Relaxed structures: LaAuPb

In LaAuPb, one La atom in 8 was replaced by Sr, Y or Ce. All runs used one cell of 24 atoms, in which the atoms and the lattice relaxed.

LaAuPb (Cmc21), relaxed in PBEsol:
{"group": "Cmc2_1", "cell": {"a": 4.845, "b": 8.391, "c": 7.764}, "sites": [["Au", "4a", 0, 0.3334, 0.7925], ["La", "4a", 0, 0, 0.9742], ["Pb", "4a", 0, 0.3333, 0.1962]]}

Sr substituting for La in LaAuPb (Cmc21), 1 in 8, relaxed in PBEsol:
24
Lattice="-4.8413 -0.0006 -7.8064 4.8413 -0.0006 -7.8064 4.8413 -8.371 -0.0007" pbc="T T T"
La 2.431 -4.185 -15.424
Sr 0 -0.003 -15.431
La 4.841 -8.368 -11.559
La 2.422 -4.18 -11.523
Au 2.427 -6.97 -10.096
Au 7.256 -6.97 -10.096
Au 0 -2.787 -10.092
Au 4.841 -2.797 -10.071
Pb 0 -5.575 -9.357
Pb -2.414 -1.397 -9.35
Pb 2.414 -1.397 -9.35
Pb 4.841 -5.586 -9.341
La 2.41 -4.185 -7.618
La 0 -0.019 -7.619
Au 4.841 -5.583 -6.185
Au 0 -5.565 -6.12
Au -2.407 -1.409 -6.127
Au 2.407 -1.409 -6.127
Pb 2.43 -6.975 -5.441
Pb 7.253 -6.975 -5.441
Pb 0 -2.787 -5.435
Pb 4.841 -2.798 -5.44
La 4.841 -8.37 -3.7
La 2.419 -4.179 -3.717

Y substituting for La in LaAuPb (Cmc21), 1 in 8, relaxed in PBEsol:
24
Lattice="-4.8305 -0.0003 -7.7328 4.8305 -0.0003 -7.7328 4.8305 -8.3664 -0.0004" pbc="T T T"
La 2.418 -4.181 -15.275
Y 0 -0.002 -15.195
La 2.402 -4.174 -11.398
La 0 -0.019 -11.402
Au 2.427 -6.966 -9.994
Au 7.233 -6.966 -9.994
Au 4.83 -2.805 -10.002
Au 0 -2.791 -9.939
Pb 4.83 -5.579 -9.25
Pb 0 -5.634 -9.233
Pb -2.462 -1.368 -9.231
Pb 2.462 -1.368 -9.231
La 2.412 -4.18 -7.542
La 0 -0.004 -7.539
Au 0 -5.625 -6.171
Au -2.456 -1.37 -6.17
Au 2.456 -1.37 -6.17
Au 4.83 -5.577 -6.142
Pb 2.414 -6.972 -5.385
Pb 7.247 -6.972 -5.385
Pb 0 -2.789 -5.409
Pb 4.83 -2.787 -5.393
La 2.428 -4.173 -3.665
La 0 -0.004 -3.65

Ce substituting for La in LaAuPb (Cmc21), 1 in 8, spin-polarized, relaxed in PBEsol:
24
Lattice="-4.8402 0 -7.7402 4.8402 0 -7.7402 4.8402 -8.3829 0" pbc="T T T"
La 2.416 -4.193 -15.283
Ce 0 -0.001 -15.261
La 2.413 -4.191 -11.412
La 0 -0.005 -11.402
Au 2.419 -6.984 -10
Au 7.261 -6.984 -10
Au 0 -2.798 -9.989
Au 4.84 -2.796 -9.998
Pb 4.84 -5.589 -9.264
Pb 0 -5.608 -9.244
Pb -2.437 -1.388 -9.249
Pb 2.437 -1.388 -9.249
La 4.84 -8.378 -7.542
La 2.425 -4.193 -7.543
Au 0 -5.598 -6.148
Au 4.84 -5.588 -6.119
Au -2.429 -1.392 -6.149
Au 2.429 -1.392 -6.149
Pb 2.411 -6.99 -5.404
Pb 7.269 -6.99 -5.404
Pb 0 -2.794 -5.394
Pb 4.84 -2.784 -5.405
La 4.84 -8.379 -3.67
La 2.427 -4.191 -3.672
